Computed properties of PbSnO2Se (Pmm2)

PbSnO2Se was built from PbTiO2S (Pmm2; itself made from PbTiO3 by substitution) by replacing S by Se, then replacing Ti by Sn.

How was it computed?
Structure relaxed by PBEsol in the program VASP. Relaxed separately: the machine-learned potential MACE-MPA-0.

Computing times, on virtual CPUs of a shared server
Method | k-points | One run
PBEsol (VASP) | 10×7×8 | 2.5 min on 1 CPU
r2SCAN+rVV10 (VASP) | 10×7×8 | 3.8 min on 2 CPUs
MACE-MPA-0 | n/a | under 1 s on 1 CPU
One run is the wall time to compute the 5-atom cell from scratch, at fixed geometry with those k-points, plus any analysis of its bands, orbitals and charges, which differs between methods.

The cell's proportions changed by 28% as it relaxed. A machine-learned potential finds that this structure, once disturbed, distorts and gains at least 254 meV per atom. The density of states is a broadened average over interpolated bands, and can be 20% or more from the value at the Fermi level itself.

What does the calculation predict?
Property | PBEsol | MACE-MPA-0
Formation energy (eV/atom) | −0.852 | −0.882
Volume per atom (Å³) | 18.05 | 19.25
Density of states at E_F (states/eV per atom) | 0.07 | n/a

It has no band gap in PBEsol, and the states at the Fermi level are mainly O p and Se p.

What is known of its stability?
At 0 K, MACE-MPA-0 finds it unstable, with imaginary vibration at the zone centre (down to 151i cm⁻¹).

Where are the atoms?
The crystal is orthorhombic (Pmm2). Its primitive cell in POSCAR format:
PbSnO2Se
1.0
4.1679 0 0
0 5.2469 0
0 0 4.1273
O Se Sn Pb
2 1 1 1
Direct
0 0.5 0.4522
0.5 0.5 0.0067
0.5 0 0.6037
0.5 0.5 0.5063
0 0 0.1212